Relaxed structures: Sr2TiNbO6

A uniaxial stress strained Sr2TiNbO6 along [110]. Positive strain is tensile. Indices refer to the conventional cell of the ordered crystal (I4/m). On the cubic axes of the simpler crystal in which Ti and Nb aren't told apart, [110] is of the type <100>. The atoms and the rest of the lattice relaxed, so that the only stress is the imposed one.

Sr2TiNbO6 (I4/m), +1% uniaxial strain along [110], relaxed in r2SCAN:
{"group": "C2/m", "cell": {"a": 7.914, "b": 7.948, "c": 5.627, "beta": 134.67}, "sites": [["Nb", "2a", 0, 0, 0], ["O", "4g", 0, 0.2516, 0], ["O", "4i", 0.2268, 0.5, 0.9568], ["O", "4i", 0.2297, 0, 0.5022], ["Sr", "4h", 0, 0.2503, 0.5], ["Ti", "2b", 0, 0.5, 0]]}

Sr2TiNbO6 (I4/m), +1% uniaxial strain along [110], relaxed in PBEsol:
{"group": "C2/m", "cell": {"a": 7.871, "b": 7.919, "c": 5.597, "beta": 134.67}, "sites": [["Nb", "2a", 0, 0, 0], ["O", "4g", 0, 0.2518, 0], ["O", "4i", 0.2223, 0.5, 0.9483], ["O", "4i", 0.2257, 0, 0.5026], ["Sr", "4h", 0, 0.2504, 0.5], ["Ti", "2b", 0, 0.5, 0]]}

Sr2TiNbO6 (I4/m), +2% uniaxial strain along [110], relaxed in r2SCAN:
{"group": "C2/m", "cell": {"a": 7.902, "b": 7.928, "c": 5.651, "beta": 134.34}, "sites": [["Nb", "2a", 0, 0, 0], ["O", "4g", 0, 0.2517, 0], ["O", "4i", 0.2293, 0.5, 0.962], ["O", "4i", 0.232, 0, 0.5013], ["Sr", "4h", 0, 0.2506, 0.5], ["Ti", "2b", 0, 0.5, 0]]}

Sr2TiNbO6 (I4/m), +2% uniaxial strain along [110], relaxed in PBEsol:
{"group": "C2/m", "cell": {"a": 7.861, "b": 7.899, "c": 5.621, "beta": 134.35}, "sites": [["Nb", "2a", 0, 0, 0], ["O", "4g", 0, 0.2519, 0], ["O", "4i", 0.2246, 0.5, 0.953], ["O", "4i", 0.2279, 0, 0.5018], ["Sr", "4h", 0, 0.2507, 0.5], ["Ti", "2b", 0, 0.5, 0]]}

Sr2TiNbO6 (I4/m), +3% uniaxial strain along [110], relaxed in r2SCAN:
{"group": "C2/m", "cell": {"a": 7.89, "b": 7.909, "c": 5.675, "beta": 134.02}, "sites": [["Nb", "2a", 0, 0, 0], ["O", "4g", 0, 0.2518, 0], ["O", "4i", 0.2317, 0.5, 0.967], ["O", "4i", 0.2341, 0, 0.5004], ["Sr", "4h", 0, 0.2508, 0.5], ["Ti", "2b", 0, 0.5, 0]]}

Sr2TiNbO6 (I4/m), +3% uniaxial strain along [110], relaxed in PBEsol:
{"group": "C2/m", "cell": {"a": 7.85, "b": 7.881, "c": 5.645, "beta": 134.03}, "sites": [["Nb", "2a", 0, 0, 0], ["O", "4g", 0, 0.252, 0], ["O", "4i", 0.2266, 0.5, 0.9572], ["O", "4i", 0.2296, 0, 0.5009], ["Sr", "4h", 0, 0.251, 0.5], ["Ti", "2b", 0, 0.5, 0]]}

Sr2TiNbO6 (I4/m), +3% uniaxial strain along [110], other dimensions held, relaxed in r2SCAN:
{"group": "C2/m", "cell": {"a": 7.925, "b": 7.97, "c": 5.688, "beta": 134.15}, "sites": [["Nb", "2a", 0, 0, 0], ["O", "4g", 0, 0.2515, 0], ["O", "4i", 0.2323, 0.5, 0.9678], ["O", "4i", 0.2344, 0, 0.5003], ["Sr", "4h", 0, 0.2507, 0.5], ["Ti", "2b", 0, 0.5, 0]]}

Sr2TiNbO6 (I4/m), +3% uniaxial strain along [110], other dimensions held, relaxed in PBEsol:
{"group": "C2/m", "cell": {"a": 7.881, "b": 7.94, "c": 5.657, "beta": 134.15}, "sites": [["Nb", "2a", 0, 0, 0], ["O", "4g", 0, 0.2517, 0], ["O", "4i", 0.2269, 0.5, 0.9577], ["O", "4i", 0.2297, 0, 0.5008], ["Sr", "4h", 0, 0.2508, 0.5], ["Ti", "2b", 0, 0.5, 0]]}
